Relaxed structures from a DFT study of Cu on W's site in WS2 (P63/mmc)

They can include metastable forms and reference structures, such as a clean host or a free molecule. Learned potentials proposed many of the starting structures, and made any amorphous part.

A periodic cell (CuS76W37, atomic moments summing to 2.5 μB), relaxed in r2SCAN+rVV10:
114
Lattice="-11.0967 -8.2372 0 -12.6819 5.4914 0 -6.341 0 -12.4942" pbc="T T T"
S -15.756 -7.388 -10.993
S -9.557 -1.871 -10.956
S -8.027 0.845 -10.992
S -15.813 3.628 -10.95
S -19.025 3.652 -10.954
S -23.748 -4.583 -10.932
S -20.558 -4.583 -10.891
S -14.316 -4.583 -10.894
S -25.327 -1.854 -10.942
S -12.707 -1.851 -10.931
S -22.181 -1.842 -10.927
S -19.019 -1.808 -10.907
S -15.86 -1.811 -10.909
S -23.802 0.9 -10.931
S -20.618 0.915 -10.938
S -17.438 0.923 -10.936
S -14.267 0.914 -10.931
S -11.135 0.891 -10.944
S -17.44 -4.579 -10.806
Cu -17.436 -6.738 -9.553
W -14.223 -6.445 -9.381
W -25.341 -3.679 -9.375
W -22.17 -3.669 -9.359
W -12.701 -3.676 -9.362
W -7.975 -0.961 -9.409
W -23.77 -0.927 -9.368
W -20.618 -0.898 -9.364
W -17.44 -0.881 -9.35
W -14.263 -0.903 -9.36
W -11.118 -0.937 -9.377
W -22.212 1.817 -9.377
W -19.029 1.84 -9.382
W -15.848 1.828 -9.371
W -12.683 1.828 -9.37
W -9.557 1.788 -9.383
W -17.398 4.538 -9.405
W -18.994 -3.595 -9.3
W -15.876 -3.597 -9.304
S -15.849 -7.326 -7.886
S -7.928 0.908 -7.897
S -20.585 -4.606 -7.804
S -14.287 -4.604 -7.805
S -11.106 -4.589 -7.807
S -25.342 -1.855 -7.808
S -22.187 -1.834 -7.8
S -19.04 -1.753 -7.779
S -15.842 -1.76 -7.777
S -12.692 -1.845 -7.801
S -9.532 -1.848 -7.817
S -20.617 0.933 -7.812
S -14.262 0.924 -7.802
S -11.117 0.888 -7.81
S -17.447 0.95 -7.801
S -19.029 3.681 -7.845
S -15.838 3.653 -7.815
S -12.664 3.653 -7.804
S -17.44 -4.397 -7.705
S -17.437 -6.404 -4.687
S -14.267 -6.406 -4.686
S -11.096 -6.406 -4.684
S -22.191 -3.66 -4.686
S -19.022 -3.659 -4.685
S -15.85 -3.659 -4.684
S -12.681 -3.661 -4.683
S -9.512 -3.66 -4.685
S -20.608 -0.914 -4.684
S -17.436 -0.916 -4.684
S -14.265 -0.916 -4.682
S -11.096 -0.915 -4.684
S -7.926 -0.913 -4.688
S -4.756 -0.913 -4.689
S -19.023 1.832 -4.686
S -15.852 1.83 -4.686
S -12.681 1.83 -4.686
S -9.509 1.83 -4.688
S -14.267 4.577 -4.687
W -12.682 -7.322 -3.124
W -20.607 -4.576 -3.126
W -17.436 -4.574 -3.125
W -14.266 -4.575 -3.123
W -11.096 -4.576 -3.123
W -7.927 -4.575 -3.125
W -22.193 -1.83 -3.123
W -19.023 -1.83 -3.124
W -15.851 -1.831 -3.122
W -12.681 -1.831 -3.122
W -9.51 -1.83 -3.124
W -6.341 -1.829 -3.126
W -17.438 0.916 -3.125
W -14.266 0.916 -3.124
W -11.095 0.916 -3.125
W -7.925 0.916 -3.126
W -4.756 0.916 -3.126
W -15.853 3.662 -3.127
W -12.681 3.661 -3.127
S -14.268 -6.407 -1.564
S -11.096 -6.406 -1.562
S -22.193 -3.662 -1.565
S -19.022 -3.66 -1.564
S -15.85 -3.661 -1.561
S -12.679 -3.661 -1.56
S -9.512 -3.66 -1.561
S -6.342 -3.66 -1.565
S -20.607 -0.913 -1.563
S -17.437 -0.914 -1.563
S -14.266 -0.914 -1.561
S -11.095 -0.915 -1.562
S -7.925 -0.914 -1.565
S -4.755 -0.914 -1.566
S -15.852 1.831 -1.566
S -12.681 1.832 -1.565
S -9.51 1.831 -1.565
S -6.34 1.832 -1.565
S -14.267 4.575 -1.566

A periodic cell (CuS76W37, charge -4, atomic moments summing to 0.8 μB), relaxed in r2SCAN+rVV10:
114
Lattice="-11.0967 -8.2372 0 -12.6819 5.4914 0 -6.341 0 -12.4942" pbc="T T T"
S -17.47 -4.457 -10.956
S -15.79 -7.392 -10.923
S -23.75 -4.59 -10.932
S -20.582 -4.596 -10.911
S -14.295 -4.596 -10.915
S -25.327 -1.854 -10.936
S -22.176 -1.835 -10.931
S -19.03 -1.768 -10.95
S -15.858 -1.789 -10.942
S -12.702 -1.849 -10.933
S -9.545 -1.845 -10.937
S -23.794 0.903 -10.931
S -20.618 0.939 -10.93
S -17.44 0.946 -10.933
S -14.261 0.912 -10.935
S -11.117 0.892 -10.937
S -7.961 0.894 -10.902
S -15.806 3.636 -10.948
S -19.03 3.691 -10.911
W -14.217 -6.452 -9.368
Cu -16.966 -6.13 -9.374
W -25.333 -3.683 -9.368
W -22.172 -3.67 -9.369
W -12.703 -3.678 -9.37
W -19.043 -3.564 -9.374
W -15.866 -3.592 -9.373
W -23.763 -0.932 -9.37
W -20.602 -0.885 -9.37
W -17.444 -0.875 -9.372
W -14.275 -0.908 -9.37
W -11.124 -0.934 -9.369
W -7.979 -0.936 -9.367
W -22.221 1.831 -9.37
W -15.832 1.834 -9.37
W -12.68 1.813 -9.369
W -9.55 1.796 -9.367
W -19.03 1.855 -9.37
W -17.37 4.512 -9.367
S -15.777 -7.403 -7.789
S -20.581 -4.592 -7.827
S -14.297 -4.593 -7.826
S -11.113 -4.589 -7.809
S -17.467 -4.481 -7.82
S -25.327 -1.853 -7.801
S -22.176 -1.834 -7.809
S -19.029 -1.77 -7.794
S -15.859 -1.79 -7.803
S -12.704 -1.85 -7.807
S -9.547 -1.847 -7.801
S -20.618 0.939 -7.808
S -17.441 0.945 -7.807
S -14.262 0.912 -7.805
S -11.119 0.891 -7.799
S -7.967 0.888 -7.826
S -15.806 3.635 -7.789
S -12.653 3.647 -7.806
S -19.03 3.69 -7.826
S -17.436 -6.406 -4.694
S -14.265 -6.408 -4.69
S -11.096 -6.406 -4.68
S -22.193 -3.658 -4.684
S -19.022 -3.66 -4.692
S -15.853 -3.662 -4.692
S -12.68 -3.663 -4.683
S -9.513 -3.662 -4.683
S -20.61 -0.915 -4.683
S -17.438 -0.916 -4.687
S -14.265 -0.916 -4.684
S -11.096 -0.916 -4.687
S -7.926 -0.914 -4.692
S -4.753 -0.912 -4.691
S -19.024 1.83 -4.687
S -15.851 1.832 -4.684
S -12.681 1.834 -4.684
S -9.51 1.832 -4.693
S -14.266 4.579 -4.684
W -12.683 -7.321 -3.118
W -20.608 -4.575 -3.124
W -17.437 -4.575 -3.129
W -14.268 -4.577 -3.123
W -11.096 -4.575 -3.116
W -7.928 -4.577 -3.122
W -22.193 -1.83 -3.117
W -19.024 -1.832 -3.124
W -15.853 -1.833 -3.125
W -12.68 -1.832 -3.121
W -9.51 -1.831 -3.124
W -6.339 -1.829 -3.125
W -17.438 0.915 -3.124
W -14.266 0.916 -3.123
W -11.094 0.916 -3.126
W -7.925 0.917 -3.131
W -4.752 0.917 -3.127
W -15.852 3.664 -3.123
W -12.681 3.664 -3.121
S -14.267 -6.407 -1.556
S -11.098 -6.407 -1.552
S -22.19 -3.66 -1.554
S -19.021 -3.662 -1.561
S -15.853 -3.662 -1.56
S -12.682 -3.661 -1.554
S -9.513 -3.659 -1.554
S -6.341 -3.66 -1.561
S -20.608 -0.917 -1.555
S -17.437 -0.916 -1.562
S -14.268 -0.916 -1.562
S -11.094 -0.915 -1.56
S -7.923 -0.912 -1.565
S -4.755 -0.912 -1.561
S -15.852 1.832 -1.562
S -12.68 1.831 -1.56
S -9.509 1.83 -1.564
S -6.34 1.831 -1.566
S -14.268 4.579 -1.554

A periodic cell (CuS36W17, charge -3), relaxed in r2SCAN+rVV10:
54
Lattice="9.5115 0 0 4.7557 8.2372 0 0 0 12.4942" pbc="T T T"
S 7.957 6.421 1.528
S 11.087 6.407 1.537
S 1.642 0.863 1.552
S 4.75 0.92 1.557
S 7.875 0.878 1.568
S 3.172 3.667 1.565
S 6.365 3.66 1.571
S 9.5 3.731 1.566
S 4.763 6.435 1.577
W 3.185 1.832 3.111
W 6.302 1.82 3.122
Cu 9.497 1.839 3.138
W 4.764 4.584 3.117
W 7.935 4.648 3.116
W 11.102 4.613 3.116
W 6.413 7.287 3.115
W 9.508 7.311 3.116
W 12.631 7.282 3.12
S 1.632 0.863 4.665
S 4.743 0.917 4.676
S 7.858 0.868 4.688
S 3.168 3.667 4.664
S 6.364 3.662 4.664
S 9.502 3.734 4.673
S 4.766 6.434 4.659
S 7.955 6.423 4.703
S 11.084 6.401 4.696
S 3.168 1.829 7.803
S 6.343 1.825 7.801
S 9.512 1.831 7.807
S 4.755 4.578 7.81
S 7.928 4.576 7.803
S 11.093 4.574 7.8
S 6.341 7.324 7.804
S 9.511 7.324 7.807
S 12.677 7.326 7.8
W 1.594 0.916 9.37
W 4.759 0.925 9.37
W 7.927 0.917 9.369
W 3.169 3.662 9.37
W 6.35 3.659 9.369
W 9.516 3.67 9.369
W 4.759 6.416 9.37
W 7.927 6.408 9.37
W 11.106 6.406 9.369
S 3.167 1.828 10.939
S 6.343 1.823 10.939
S 9.512 1.831 10.931
S 4.757 4.575 10.929
S 7.927 4.574 10.934
S 11.095 4.574 10.937
S 6.343 7.325 10.937
S 9.513 7.32 10.932
S 12.678 7.326 10.938

A periodic cell (CuS76W37, charge -1), relaxed in r2SCAN+rVV10:
114
Lattice="-11.0967 -8.2372 0 -12.6819 5.4914 0 -6.341 0 -12.4942" pbc="T T T"
S -8.036 0.831 -11.059
S -23.752 -4.591 -10.962
S -25.333 -1.853 -10.951
S -12.708 -1.871 -10.955
S -9.557 -1.88 -10.99
S -22.184 -1.849 -10.954
S -23.811 0.892 -10.95
S -20.628 0.909 -10.968
S -17.436 0.92 -10.961
S -14.263 0.908 -10.959
S -11.142 0.883 -10.982
S -19.011 3.64 -11.002
S -15.815 3.632 -10.967
S -15.789 -7.376 -10.941
S -20.556 -4.578 -10.95
S -14.338 -4.614 -10.883
S -19.017 -1.806 -10.931
S -15.85 -1.809 -10.929
S -17.426 -4.537 -10.845
W -7.939 -0.948 -9.484
W -9.509 1.77 -9.472
W -14.246 -6.504 -9.373
W -25.331 -3.681 -9.396
W -22.169 -3.685 -9.397
W -12.703 -3.686 -9.375
W -23.762 -0.931 -9.386
W -20.617 -0.901 -9.394
W -17.431 -0.879 -9.376
W -14.253 -0.905 -9.384
W -11.114 -0.942 -9.414
W -22.216 1.816 -9.403
W -19.035 1.836 -9.415
W -15.839 1.825 -9.396
W -12.678 1.821 -9.399
W -17.426 4.515 -9.433
W -19.016 -3.607 -9.349
W -15.898 -3.586 -9.322
Cu -17.223 -6.127 -9.02
S -7.828 0.946 -8.002
S -20.578 -4.624 -7.854
S -9.505 -1.83 -7.863
S -11.08 0.894 -7.861
S -19.035 3.671 -7.88
S -15.758 -7.39 -7.801
S -14.294 -4.613 -7.819
S -11.104 -4.59 -7.826
S -25.311 -1.867 -7.82
S -22.177 -1.852 -7.831
S -19.041 -1.761 -7.821
S -12.68 -1.846 -7.827
S -15.832 -1.743 -7.796
S -20.621 0.93 -7.841
S -14.252 0.923 -7.829
S -17.448 0.952 -7.83
S -15.837 3.646 -7.841
S -12.654 3.64 -7.831
S -17.439 -4.294 -7.648
S -17.436 -6.403 -4.7
S -14.264 -6.405 -4.695
S -11.097 -6.406 -4.692
S -22.192 -3.659 -4.695
S -19.028 -3.657 -4.692
S -15.847 -3.658 -4.692
S -12.681 -3.662 -4.694
S -9.512 -3.66 -4.695
S -20.61 -0.913 -4.693
S -17.438 -0.914 -4.694
S -14.265 -0.914 -4.695
S -11.095 -0.915 -4.698
S -7.925 -0.912 -4.699
S -4.756 -0.914 -4.697
S -19.024 1.833 -4.696
S -15.852 1.832 -4.697
S -12.68 1.832 -4.698
S -9.509 1.832 -4.699
S -14.267 4.579 -4.696
W -12.682 -7.321 -3.13
W -20.61 -4.575 -3.132
W -17.437 -4.573 -3.136
W -14.265 -4.576 -3.131
W -11.096 -4.576 -3.132
W -7.927 -4.575 -3.133
W -22.193 -1.83 -3.13
W -19.025 -1.828 -3.131
W -15.851 -1.829 -3.133
W -12.68 -1.83 -3.134
W -9.51 -1.829 -3.135
W -6.341 -1.828 -3.135
W -17.438 0.917 -3.135
W -14.266 0.916 -3.136
W -11.095 0.916 -3.136
W -7.925 0.917 -3.137
W -4.755 0.917 -3.137
W -15.852 3.662 -3.135
W -12.681 3.663 -3.136
S -14.268 -6.406 -1.57
S -11.097 -6.406 -1.568
S -22.194 -3.659 -1.569
S -19.023 -3.659 -1.571
S -15.851 -3.66 -1.572
S -12.678 -3.66 -1.569
S -9.512 -3.659 -1.57
S -6.342 -3.66 -1.573
S -20.61 -0.913 -1.567
S -17.437 -0.912 -1.572
S -14.265 -0.914 -1.573
S -11.095 -0.914 -1.574
S -7.925 -0.913 -1.574
S -4.755 -0.913 -1.573
S -15.852 1.832 -1.575
S -12.681 1.832 -1.575
S -9.51 1.831 -1.574
S -6.34 1.833 -1.576
S -14.267 4.575 -1.572

A periodic cell (CuS76W37, charge -1), relaxed in r2SCAN+rVV10:
114
Lattice="-11.0967 -8.2372 0 -12.6819 5.4914 0 -6.341 0 -12.4942" pbc="T T T"
S -28.289 -1.967 -11.144
S -23.768 -4.568 -10.917
S -20.623 -4.564 -10.855
S -14.356 -4.556 -10.919
S -25.308 -1.838 -10.948
S -22.199 -1.813 -10.907
S -19.063 -1.801 -10.887
S -15.905 -1.766 -10.918
S -12.738 -1.815 -10.922
S -9.583 -1.813 -10.911
S -23.832 0.937 -10.927
S -14.292 0.932 -10.922
S -11.126 0.936 -10.887
S -20.651 0.956 -10.918
S -17.492 0.958 -10.922
S -15.825 3.625 -10.946
S -19.085 3.731 -10.912
S -17.479 -4.534 -10.848
S -7.954 0.946 -10.815
Cu -17.147 -6.538 -9.759
W -14.261 -6.451 -9.433
W -25.363 -3.659 -9.377
W -12.75 -3.651 -9.371
W -23.794 -0.892 -9.364
W -14.311 -0.886 -9.357
W -22.253 1.848 -9.36
W -15.883 1.839 -9.365
W -19.07 1.889 -9.363
W -17.404 4.593 -9.429
W -22.216 -3.639 -9.328
W -19.085 -3.609 -9.282
W -15.95 -3.569 -9.33
W -20.643 -0.862 -9.345
W -17.48 -0.857 -9.344
W -11.166 -0.912 -9.343
W -8.044 -0.879 -9.313
W -12.723 1.847 -9.348
W -9.579 1.858 -9.272
S -15.841 -7.32 -7.903
S -14.354 -4.607 -7.848
S -11.163 -4.558 -7.805
S -17.474 -4.444 -7.76
S -25.38 -1.821 -7.83
S -22.224 -1.788 -7.784
S -12.751 -1.836 -7.795
S -9.605 -1.845 -7.777
S -19.07 -1.744 -7.768
S -15.892 -1.75 -7.777
S -6.355 -1.741 -7.835
S -14.309 0.938 -7.792
S -11.189 0.914 -7.765
S -20.65 0.973 -7.795
S -17.489 0.979 -7.795
S -15.872 3.678 -7.828
S -12.715 3.678 -7.783
S -20.656 -4.541 -7.732
S -8.071 0.871 -7.73
S -17.433 -6.408 -4.672
S -14.264 -6.409 -4.669
S -11.093 -6.408 -4.665
S -22.191 -3.661 -4.668
S -19.019 -3.662 -4.673
S -15.848 -3.663 -4.671
S -12.679 -3.663 -4.666
S -9.511 -3.662 -4.668
S -20.606 -0.916 -4.67
S -17.432 -0.917 -4.672
S -14.262 -0.917 -4.667
S -11.094 -0.916 -4.668
S -7.924 -0.916 -4.672
S -4.752 -0.913 -4.67
S -19.019 1.833 -4.671
S -15.848 1.831 -4.669
S -12.68 1.829 -4.667
S -9.51 1.828 -4.672
S -14.266 4.577 -4.668
W -12.679 -7.322 -3.105
W -20.604 -4.578 -3.111
W -17.433 -4.576 -3.112
W -14.264 -4.577 -3.107
W -11.093 -4.577 -3.105
W -7.922 -4.575 -3.112
W -22.189 -1.831 -3.105
W -19.018 -1.831 -3.112
W -15.847 -1.832 -3.109
W -12.678 -1.832 -3.106
W -9.508 -1.83 -3.109
W -6.337 -1.829 -3.109
W -17.433 0.916 -3.111
W -14.264 0.915 -3.107
W -11.094 0.915 -3.108
W -7.922 0.914 -3.113
W -4.751 0.916 -3.108
W -15.85 3.662 -3.107
W -12.68 3.661 -3.109
S -22.19 -3.667 -1.551
S -19.019 -3.662 -1.551
S -20.599 -0.913 -1.552
S -17.434 -0.916 -1.551
S -9.507 1.829 -1.55
S -14.264 -6.408 -1.544
S -11.092 -6.408 -1.542
S -15.849 -3.663 -1.548
S -12.679 -3.663 -1.544
S -9.508 -3.661 -1.547
S -6.338 -3.662 -1.55
S -14.265 -0.917 -1.546
S -11.093 -0.916 -1.546
S -7.923 -0.915 -1.549
S -4.753 -0.915 -1.547
S -15.851 1.83 -1.548
S -12.68 1.831 -1.547
S -6.339 1.83 -1.55
S -14.265 4.576 -1.545

A periodic cell (CuS36W17, charge -1), relaxed in r2SCAN+rVV10:
54
Lattice="9.5115 0 0 4.7557 8.2372 0 0 0 12.4942" pbc="T T T"
S 9.453 3.845 1.417
S 1.735 0.831 1.51
S 3.136 3.658 1.545
S 7.93 6.432 1.521
S 4.837 0.918 1.579
S 6.277 3.662 1.556
S 4.741 6.489 1.629
S 11.136 6.478 1.569
S 8.07 1.052 1.787
W 11.012 4.593 3.045
Cu 9.848 1.665 3.135
W 3.192 1.776 3.084
W 4.71 4.594 3.124
W 7.851 4.598 3.058
W 9.518 7.307 3.12
W 6.308 1.877 3.195
W 6.43 7.284 3.166
W 12.638 7.371 3.204
S 9.469 3.535 4.498
S 3.087 3.641 4.621
S 1.716 0.789 4.738
S 4.729 0.904 4.692
S 6.298 3.71 4.691
S 7.978 6.341 4.697
S 4.749 6.432 4.7
S 11.063 6.354 4.678
S 7.76 0.866 4.85
S 3.164 1.835 7.81
S 6.332 1.836 7.807
S 9.506 1.835 7.806
S 4.744 4.58 7.809
S 7.921 4.576 7.807
S 11.086 4.578 7.806
S 6.334 7.322 7.809
S 9.505 7.326 7.808
S 12.673 7.325 7.806
W 1.583 0.922 9.368
W 4.754 0.924 9.369
W 7.924 0.923 9.365
W 3.164 3.668 9.369
W 6.336 3.668 9.369
W 9.508 3.668 9.371
W 4.75 6.415 9.369
W 7.923 6.412 9.368
W 11.095 6.413 9.368
S 3.164 1.832 10.93
S 6.337 1.833 10.93
S 9.504 1.832 10.93
S 4.746 4.581 10.929
S 7.917 4.579 10.928
S 11.09 4.58 10.931
S 6.333 7.324 10.927
S 9.507 7.324 10.928
S 12.674 7.329 10.931

A periodic cell (CuS76W37, charge -1), relaxed in r2SCAN+rVV10:
114
Lattice="-11.0967 -8.2372 0 -12.6819 5.4914 0 -6.341 0 -12.4942" pbc="T T T"
S -17.481 -4.398 -11.069
S -15.682 -7.399 -10.991
S -14.3 -4.599 -10.96
S -19.051 -1.767 -10.954
S -15.862 -1.768 -10.969
S -23.761 -4.59 -10.935
S -20.632 -4.596 -10.931
S -25.289 -1.858 -10.943
S -22.177 -1.818 -10.932
S -12.693 -1.832 -10.94
S -9.517 -1.807 -10.897
S -23.785 0.925 -10.936
S -14.265 0.914 -10.937
S -11.087 0.911 -10.903
S -20.613 0.958 -10.918
S -17.466 0.959 -10.93
S -15.828 3.638 -10.921
S -19.038 3.741 -10.853
S -7.819 0.994 -10.722
W -15.925 -3.619 -9.455
Cu -17.11 -6.579 -9.376
W -14.214 -6.465 -9.418
W -25.328 -3.681 -9.37
W -22.187 -3.655 -9.369
W -12.714 -3.669 -9.393
W -19.064 -3.628 -9.436
W -23.759 -0.907 -9.374
W -20.609 -0.88 -9.368
W -17.448 -0.886 -9.39
W -14.278 -0.916 -9.382
W -22.212 1.838 -9.357
W -15.848 1.815 -9.369
W -12.691 1.822 -9.366
W -11.126 -0.926 -9.349
W -7.996 -0.874 -9.276
W -19.036 1.869 -9.343
W -9.551 1.853 -9.294
W -17.364 4.562 -9.322
S -17.455 -4.692 -8.003
S -14.34 -4.605 -7.884
S -15.704 -7.425 -7.755
S -11.133 -4.574 -7.814
S -20.603 -4.538 -7.802
S -12.724 -1.858 -7.812
S -9.574 -1.858 -7.771
S -25.326 -1.839 -7.819
S -22.184 -1.816 -7.808
S -19.02 -1.824 -7.832
S -15.878 -1.838 -7.84
S -20.62 0.936 -7.793
S -17.449 0.924 -7.804
S -14.274 0.897 -7.808
S -11.156 0.904 -7.78
S -15.793 3.613 -7.798
S -19.017 3.703 -7.775
S -12.664 3.654 -7.801
S -8.101 0.859 -7.658
S -17.436 -6.408 -4.688
S -14.264 -6.407 -4.683
S -11.095 -6.405 -4.681
S -22.193 -3.66 -4.682
S -19.021 -3.663 -4.687
S -15.853 -3.664 -4.689
S -12.682 -3.662 -4.685
S -9.513 -3.661 -4.682
S -20.608 -0.916 -4.685
S -17.436 -0.915 -4.687
S -14.267 -0.915 -4.685
S -11.096 -0.914 -4.683
S -7.926 -0.916 -4.684
S -4.753 -0.916 -4.682
S -19.022 1.833 -4.683
S -15.851 1.832 -4.682
S -12.682 1.833 -4.681
S -9.513 1.833 -4.684
S -14.266 4.578 -4.68
W -12.68 -7.32 -3.12
W -20.608 -4.575 -3.122
W -17.436 -4.578 -3.125
W -14.267 -4.576 -3.124
W -11.098 -4.575 -3.119
W -7.926 -4.576 -3.124
W -22.192 -1.83 -3.12
W -19.021 -1.831 -3.126
W -15.852 -1.832 -3.126
W -12.683 -1.831 -3.123
W -9.511 -1.83 -3.122
W -6.34 -1.829 -3.12
W -17.437 0.916 -3.123
W -14.267 0.916 -3.121
W -11.097 0.917 -3.121
W -7.926 0.916 -3.126
W -4.754 0.915 -3.123
W -15.851 3.663 -3.118
W -12.682 3.663 -3.12
S -14.265 -6.406 -1.558
S -11.094 -6.405 -1.556
S -22.192 -3.661 -1.559
S -19.021 -3.661 -1.563
S -15.852 -3.661 -1.563
S -12.685 -3.66 -1.561
S -9.509 -3.66 -1.56
S -6.341 -3.662 -1.562
S -20.604 -0.915 -1.562
S -17.436 -0.916 -1.564
S -14.268 -0.916 -1.563
S -11.097 -0.915 -1.561
S -7.925 -0.913 -1.562
S -4.754 -0.913 -1.558
S -15.852 1.831 -1.559
S -12.682 1.833 -1.558
S -9.51 1.831 -1.561
S -6.34 1.83 -1.563
S -14.266 4.581 -1.555

A periodic cell (CuS36W17, charge +1, atomic moments summing to 1.6 μB), relaxed in r2SCAN+rVV10:
54
Lattice="9.5115 0 0 4.7557 8.2372 0 0 0 12.4942" pbc="T T T"
S 7.764 0.795 1.41
S 4.675 0.875 1.538
S 6.321 3.64 1.542
S 11.016 6.336 1.531
S 4.741 6.369 1.529
S 7.91 6.393 1.511
S 3.085 3.602 1.603
S 1.52 0.86 1.656
S 9.436 3.633 1.654
W 6.291 1.78 3.038
W 12.623 7.281 3.01
W 4.715 4.538 3.103
W 7.851 4.644 3.132
W 6.359 7.206 3.125
W 9.474 7.295 3.113
W 3.16 1.754 3.161
W 11.03 4.594 3.164
Cu 9.797 2.001 3.335
S 8.02 0.959 4.467
S 6.323 3.606 4.643
S 4.699 6.4 4.634
S 1.665 0.809 4.747
S 4.793 0.886 4.671
S 3.135 3.635 4.685
S 7.92 6.404 4.743
S 11.104 6.453 4.665
S 9.473 3.8 4.763
S 3.181 1.822 7.816
S 6.35 1.821 7.814
S 9.519 1.822 7.813
S 4.763 4.568 7.817
S 7.933 4.568 7.818
S 11.104 4.57 7.814
S 6.348 7.313 7.819
S 9.52 7.317 7.818
S 12.691 7.316 7.814
W 1.597 0.914 9.373
W 4.769 0.914 9.376
W 7.939 0.912 9.374
W 3.182 3.658 9.374
W 6.354 3.657 9.374
W 9.525 3.658 9.371
W 4.767 6.405 9.375
W 7.939 6.404 9.375
W 11.11 6.405 9.373
S 3.175 1.823 10.933
S 6.35 1.823 10.931
S 9.519 1.825 10.931
S 4.761 4.568 10.931
S 7.935 4.568 10.931
S 11.102 4.569 10.931
S 6.348 7.317 10.932
S 9.52 7.314 10.931
S 12.688 7.316 10.931

A periodic cell (CuS76W37, charge -2, atomic moments summing to 0.8 μB), relaxed in r2SCAN+rVV10:
114
Lattice="-11.0967 -8.2372 0 -12.6819 5.4914 0 -6.341 0 -12.4942" pbc="T T T"
S -15.79 -7.319 -10.858
S -23.722 -4.565 -10.926
S -20.558 -4.561 -10.924
S -14.24 -4.585 -10.906
S -17.392 -4.458 -10.937
S -25.301 -1.828 -10.915
S -22.143 -1.814 -10.926
S -18.988 -1.76 -10.938
S -15.813 -1.774 -10.938
S -12.663 -1.83 -10.924
S -9.513 -1.84 -10.94
S -23.749 0.919 -10.922
S -14.226 0.933 -10.926
S -11.097 0.911 -10.938
S -7.963 0.879 -10.932
S -20.571 0.951 -10.923
S -17.399 0.959 -10.923
S -18.968 3.709 -10.901
S -15.785 3.668 -10.915
Cu -17.808 -6.164 -9.42
W -25.295 -3.659 -9.356
W -12.652 -3.659 -9.359
W -22.139 -3.648 -9.366
W -18.987 -3.571 -9.377
W -15.789 -3.58 -9.37
W -7.945 -0.952 -9.367
W -23.721 -0.909 -9.36
W -20.568 -0.878 -9.365
W -17.398 -0.869 -9.365
W -14.235 -0.891 -9.363
W -11.083 -0.915 -9.365
W -22.173 1.843 -9.361
W -15.798 1.844 -9.359
W -12.646 1.842 -9.363
W -9.533 1.819 -9.377
W -18.982 1.868 -9.36
W -14.193 -6.419 -9.341
W -17.345 4.587 -9.342
S -7.923 0.898 -7.851
S -15.733 -7.35 -7.784
S -20.547 -4.567 -7.823
S -14.243 -4.571 -7.807
S -11.064 -4.57 -7.799
S -17.39 -4.507 -7.848
S -25.283 -1.83 -7.793
S -22.137 -1.817 -7.801
S -18.985 -1.774 -7.799
S -15.817 -1.78 -7.793
S -12.66 -1.826 -7.8
S -9.511 -1.834 -7.79
S -20.572 0.948 -7.801
S -14.223 0.93 -7.797
S -11.083 0.915 -7.798
S -17.4 0.953 -7.799
S -18.98 3.704 -7.812
S -15.773 3.655 -7.791
S -12.615 3.67 -7.797
S -17.436 -6.406 -4.687
S -14.266 -6.407 -4.686
S -11.096 -6.406 -4.679
S -22.192 -3.659 -4.681
S -19.023 -3.66 -4.684
S -15.852 -3.662 -4.685
S -12.681 -3.663 -4.682
S -9.511 -3.662 -4.68
S -20.609 -0.915 -4.68
S -17.438 -0.916 -4.682
S -14.266 -0.916 -4.682
S -11.096 -0.915 -4.683
S -7.926 -0.915 -4.686
S -4.754 -0.915 -4.687
S -19.023 1.831 -4.682
S -15.852 1.83 -4.683
S -12.681 1.832 -4.681
S -9.511 1.831 -4.685
S -14.267 4.578 -4.682
W -12.682 -7.321 -3.119
W -20.608 -4.575 -3.12
W -17.437 -4.576 -3.123
W -14.267 -4.578 -3.121
W -11.096 -4.576 -3.117
W -7.926 -4.577 -3.119
W -22.192 -1.83 -3.116
W -19.024 -1.83 -3.119
W -15.852 -1.832 -3.121
W -12.681 -1.831 -3.12
W -9.51 -1.831 -3.121
W -6.34 -1.83 -3.122
W -17.437 0.915 -3.121
W -14.266 0.916 -3.12
W -11.096 0.916 -3.121
W -7.925 0.915 -3.124
W -4.754 0.915 -3.125
W -15.852 3.662 -3.122
W -12.68 3.663 -3.12
S -14.268 -6.407 -1.558
S -11.096 -6.407 -1.554
S -22.192 -3.659 -1.553
S -19.022 -3.661 -1.558
S -15.852 -3.662 -1.559
S -12.682 -3.661 -1.557
S -9.51 -3.66 -1.556
S -6.34 -3.66 -1.559
S -20.608 -0.916 -1.553
S -17.437 -0.915 -1.559
S -14.267 -0.915 -1.56
S -11.095 -0.915 -1.559
S -7.925 -0.914 -1.561
S -4.755 -0.914 -1.56
S -15.851 1.831 -1.56
S -12.68 1.832 -1.558
S -9.509 1.831 -1.56
S -6.34 1.83 -1.562
S -14.267 4.577 -1.557

A periodic cell (CuS36W17, charge -2, atomic moments summing to 0.8 μB), relaxed in r2SCAN+rVV10:
54
Lattice="9.5115 0 0 4.7557 8.2372 0 0 0 12.4942" pbc="T T T"
S 7.968 6.43 1.519
S 11.089 6.41 1.544
S 1.633 0.869 1.586
S 4.756 0.915 1.553
S 7.874 0.88 1.591
S 3.195 3.677 1.569
S 6.379 3.653 1.583
S 9.502 3.734 1.582
S 4.764 6.443 1.582
W 3.214 1.837 3.123
W 6.305 1.805 3.126
Cu 9.978 2.099 3.12
W 4.779 4.589 3.123
W 11.123 4.619 3.122
W 7.924 4.674 3.125
W 6.423 7.265 3.12
W 9.507 7.316 3.123
W 12.632 7.294 3.123
S 1.632 0.872 4.659
S 4.754 0.912 4.695
S 7.87 0.875 4.662
S 3.194 3.678 4.676
S 6.378 3.654 4.667
S 9.499 3.73 4.658
S 4.765 6.443 4.662
S 7.966 6.434 4.726
S 11.09 6.407 4.701
S 3.179 1.836 7.808
S 6.352 1.834 7.805
S 9.52 1.836 7.808
S 4.765 4.583 7.81
S 7.936 4.581 7.809
S 11.105 4.581 7.807
S 6.349 7.328 7.809
S 9.522 7.33 7.81
S 12.689 7.331 7.805
W 1.6 0.926 9.37
W 4.771 0.929 9.37
W 7.939 0.924 9.37
W 3.183 3.67 9.37
W 6.357 3.668 9.37
W 9.526 3.672 9.37
W 4.768 6.42 9.37
W 7.94 6.417 9.37
W 11.114 6.416 9.37
S 3.178 1.835 10.933
S 6.352 1.832 10.935
S 9.519 1.835 10.931
S 4.766 4.582 10.93
S 7.935 4.581 10.931
S 11.106 4.581 10.932
S 6.35 7.329 10.931
S 9.523 7.327 10.931
S 12.69 7.33 10.935
